Trigonal Al2CS from first principles

This crystal was modelled from In2CS (R-3m; itself made from InSb by substitution) by replacing In by Al.

The geometry is from PBEsol (VASP, 520 eV cutoff) under symmetry constraints. Values from the machine-learned potential PET-MAD-S 1.6 follow a separate relaxation.

Computing times, on virtual CPUs of a shared server
Method | k-points | One run
PBEsol (VASP) | 12×12×12 | 1.8 min on 1 CPU
PET-MAD-S 1.6 | n/a | under 1 s on 1 CPU
One run is the wall time to compute the 4-atom cell from scratch, at fixed geometry with those k-points, plus any analysis of its bands, orbitals and charges, which differs between methods.

The density of states is a broadened average over interpolated bands, and can be 20% or more from the value at the Fermi level itself. The formation energy's elemental references include diamond-cubic C and the S8 molecule.

The crystal is trigonal (R-3m). Its primitive cell in extended XYZ format, in Å:
4
Lattice="1.5926 0.9195 5.4543 -1.5926 0.9195 5.4543 0 -1.8389 5.4543" pbc="T T T"
C 0 0 0
S 0 0 8.181
Al 0 0 4.426
Al 0 0 11.937

Formation energy (eV/atom): PBEsol gives −0.446, PET-MAD-S 1.6 gives −0.518
Volume per atom (Å³): PBEsol gives 11.98, PET-MAD-S 1.6 gives 11.93
Bulk modulus (GPa): PET-MAD-S 1.6 gives 142
Density of states at E_F (states/eV per atom): PBEsol gives 0.03

It has no band gap in PBEsol, and the states at the Fermi level are mainly S p and C p.

At 0 K, PET-MAD-S 1.6 finds no imaginary vibration in a supercell of 32 atoms.